Relaxed structures: RbKBa6

One point defect at a time was put into RbKBa6: Rb-on-Ba antisite (site 1 of 2); Ba vacancy (site 2 of 2). The perfect cell has 24 atoms. Its lattice was held, and the atoms relaxed.

RbKBa6 (P-6m2), relaxed in r2SCAN (our DFT code):
{"group": "P-6m2", "cell": {"a": 9.246, "c": 7.662}, "sites": [["Ba", "3j", 0.325, 0.1625, 0], ["Ba", "3k", 0.1617, 0.3233, 0.5], ["K", "1f", "2/3", "1/3", 0.5], ["Rb", "1c", "1/3", "2/3", 0]]}

RbKBa6 (P-6m2), relaxed in PBE (SIESTA):
{"group": "P-6m2", "cell": {"a": 8.653, "c": 7.144}, "sites": [["Ba", "3j", 0.3312, 0.1656, 0], ["Ba", "3k", 0.1649, 0.3298, 0.5], ["K", "1f", "2/3", "1/3", 0.5], ["Rb", "1c", "1/3", "2/3", 0]]}

A neutral Rb-on-Ba antisite (site 1 of 2) in RbKBa6 (P-6m2), 24-atom cell, relaxed in r2SCAN (our DFT code):
24
Lattice="4.6231 -8.0074 -7.6623 -9.2461 0 -7.6623 4.6231 8.0074 -7.6623" pbc="T T T"
Ba 0.059 -2.603 -17.3
Ba 2.296 1.305 -17.27
Ba -2.219 1.357 -17.299
Ba -4.704 -5.516 -13.44
K -0.024 -5.305 -13.41
Rb -2.365 -1.365 -13.409
Ba 7.004 -1.367 -13.413
Ba 2.272 -1.293 -13.405
K -4.606 2.632 -13.408
Ba 0.016 2.614 -13.413
K 4.591 2.651 -13.409
Ba -2.376 6.708 -13.442
Ba 2.385 -6.7 -9.58
Rb -4.584 -2.66 -9.601
Rb 4.65 -2.639 -9.555
Ba -6.978 1.31 -9.578
Rb 0.017 5.348 -9.578
Ba 4.636 5.415 -9.576
Ba 0.066 -2.6 -9.52
Ba 2.278 1.336 -9.548
Ba -2.224 1.352 -9.518
Ba -2.305 -1.258 -5.743
Ba 2.117 -1.316 -5.716
Ba -0.002 2.596 -5.714

A neutral Rb-on-Ba antisite (site 1 of 2) in RbKBa6 (P-6m2), 24-atom cell, relaxed in PBEsol (our DFT code):
24
Lattice="4.4459 -7.7006 -7.3532 -8.8919 0 -7.3532 4.4459 7.7006 -7.3532" pbc="T T T"
Ba 0.049 -2.512 -16.606
Ba -2.151 1.301 -16.604
Ba 2.199 1.257 -16.567
Ba -4.512 -5.288 -12.897
K -0.019 -5.105 -12.864
Rb -2.263 -1.307 -12.868
Ba 6.733 -1.31 -12.875
Ba 2.203 -1.245 -12.867
K -4.43 2.536 -12.872
Ba 0.024 2.53 -12.869
K 4.424 2.554 -12.868
Ba -2.271 6.449 -12.897
Ba 2.281 -6.445 -9.194
Rb -4.422 -2.562 -9.205
Rb 4.462 -2.548 -9.178
Ba -6.707 1.262 -9.191
Ba 2.188 1.276 -9.169
Rb 0.013 5.141 -9.191
Ba 4.451 5.198 -9.189
Ba 0.051 -2.513 -9.132
Ba -2.151 1.299 -9.13
Ba 2.056 -1.264 -5.486
Ba -2.214 -1.215 -5.508
Ba 0.004 2.51 -5.486

A neutral Rb-on-Ba antisite (site 1 of 2) in RbKBa6 (P-6m2), 24-atom cell, relaxed in PBE (SIESTA):
24
Lattice="4.3265 -7.4938 -7.1437 -8.6531 0 -7.1437 4.3265 7.4938 -7.1437" pbc="T T T"
Ba 0.06 -2.437 -16.133
Ba -2.131 1.302 -16.122
Ba 2.184 1.26 -16.099
Ba -4.397 -5.134 -12.534
K -0.023 -4.976 -12.499
Rb -2.236 -1.291 -12.501
Ba 6.484 -1.317 -12.502
Ba 2.15 -1.236 -12.5
K -4.321 2.468 -12.504
Ba 0.005 2.48 -12.503
K 4.287 2.475 -12.501
Ba -2.202 6.24 -12.54
Rb -4.292 -2.487 -8.954
Ba 2.222 -6.269 -8.936
Ba 0.062 -2.497 -8.881
Rb 4.353 -2.474 -8.905
Ba -6.422 1.288 -8.93
Ba -2.081 1.27 -8.87
Ba 2.183 1.261 -8.904
Rb 0.021 5.008 -8.93
Ba 4.335 5.059 -8.923
Ba -2.225 -1.22 -5.357
Ba 2.008 -1.241 -5.326
Ba -0.024 2.466 -5.319

A neutral Ba vacancy (site 2 of 2) in RbKBa6 (P-6m2), 24-atom cell, relaxed in r2SCAN (our DFT code):
23
Lattice="4.6231 -8.0074 -7.6623 -9.2461 0 -7.6623 4.6231 8.0074 -7.6623" pbc="T T T"
Ba -0.09 -2.635 -17.253
Ba 2.227 1.221 -17.267
Ba -2.279 1.291 -17.277
Ba -2.28 -1.289 -13.458
Ba 2.238 -1.214 -13.461
K 4.583 2.72 -13.466
Ba -4.623 -5.461 -13.409
K 0.04 -5.287 -13.352
Ba 6.977 -1.279 -13.411
Ba -0.076 2.637 -13.429
K -4.623 2.652 -13.409
Ba -2.354 6.728 -13.408
Ba 2.396 -6.786 -9.551
Rb -4.387 -2.698 -9.575
Rb 4.387 -2.698 -9.581
Ba -2.237 1.305 -9.565
Ba 2.237 1.305 -9.591
Rb 0 5.304 -9.578
Ba 4.713 5.372 -9.565
Ba -6.967 1.291 -9.542
Ba 2.28 -1.289 -5.698
Ba -2.238 -1.214 -5.695
Ba 0.076 2.637 -5.727

A neutral Ba vacancy (site 2 of 2) in RbKBa6 (P-6m2), 24-atom cell, relaxed in PBEsol (our DFT code):
23
Lattice="4.4459 -7.7006 -7.3532 -8.8919 0 -7.3532 4.4459 7.7006 -7.3532" pbc="T T T"
Ba -2.2 1.249 -16.569
Ba 2.15 1.206 -16.562
Ba -0.061 -2.529 -16.55
Ba -4.446 -5.239 -12.868
Ba -2.191 -1.249 -12.893
Ba 2.164 -1.199 -12.903
Ba 6.705 -1.24 -12.87
Ba -0.055 2.531 -12.877
K -4.446 2.555 -12.868
K 4.418 2.611 -12.923
Ba -2.259 6.46 -12.866
K 0.028 -5.09 -12.814
Ba 2.296 -6.494 -9.174
Rb -4.275 -2.591 -9.188
Rb 4.275 -2.591 -9.195
Ba -6.692 1.249 -9.167
Ba -2.157 1.252 -9.177
Ba 2.157 1.252 -9.206
Rb 0 5.112 -9.191
Ba 4.507 5.172 -9.186
Ba -2.164 -1.199 -5.48
Ba 2.191 -1.249 -5.49
Ba 0.055 2.531 -5.506
